Cubic CdHf3N4 from first principles

This crystal was built from MgHf3N4 (Pm-3m) by replacing Mg by Cd.

How was it computed?
We optimised the atoms and lattice with plane-wave PBEsol in our DFT code, keeping the symmetry. For comparison we relaxed it with the machine-learned potential PET-MAD-S 1.6 and BEEF-vdW (VASP).

Computing times, on virtual CPUs of a shared AMD EPYC server
Method | k-points | One run
PBEsol (our DFT code) | 8×8×8 | 16 s on 1 CPU
BEEF-vdW (VASP) | 8×8×8 | not given
r2SCAN (our DFT code) | 8×8×8 | 29 s on 1 CPU
PET-MAD-S 1.6 | n/a | under 1 s on 1 CPU
One run is the wall time to compute the 8-atom cell from scratch, at fixed geometry with those k-points, plus any analysis of its bands, orbitals and charges, which differs between methods.

BEEF-vdW is a GGA with nonlocal correlation for dispersion forces, fitted with surface chemistry in mind. The density of states is a broadened average over interpolated bands, and can be 20% or more from the value at the Fermi level itself.

Where are the atoms?
data_CdHf3N4
_symmetry_space_group_name_H-M 'Pm-3m'
_symmetry_Int_Tables_number 221
_cell_length_a 4.549
_cell_length_b 4.549
_cell_length_c 4.549
_cell_angle_alpha 90
_cell_angle_beta 90
_cell_angle_gamma 90
loop_
_atom_site_label
_atom_site_fract_x
_atom_site_fract_y
_atom_site_fract_z
N1 0.5 0.5 0.5
N2 0 0 0.5
Cd1 0 0 0
Hf1 0 0.5 0.5

What does the calculation predict?
Property | PBEsol | PET-MAD-S 1.6 | BEEF-vdW
Formation energy (eV/atom) | −1.292 | −1.362 | −1.105
Volume per atom (Å³) | 11.77 | 11.89 | 12.15
Bulk modulus (GPa) | 253 | 237 | 233
Density of states at E_F (states/eV per atom) | 0.16 | n/a | 0.17
Shear modulus (GPa) | 150 | 143 | 139
Debye temperature from elasticity (K) | 505 | 493 | 489
Highest phonon at Γ (cm⁻¹) | 543 | 542 | 551

It has no band gap in PBEsol, and the states at the Fermi level are mainly Hf d.

What is known of its stability?
At 0 K, PBEsol finds an imaginary vibration in a supercell of 216 atoms, which may only come from too few k-points, though PBEsol in the program Quantum ESPRESSO finds no imaginary vibration at the zone centre.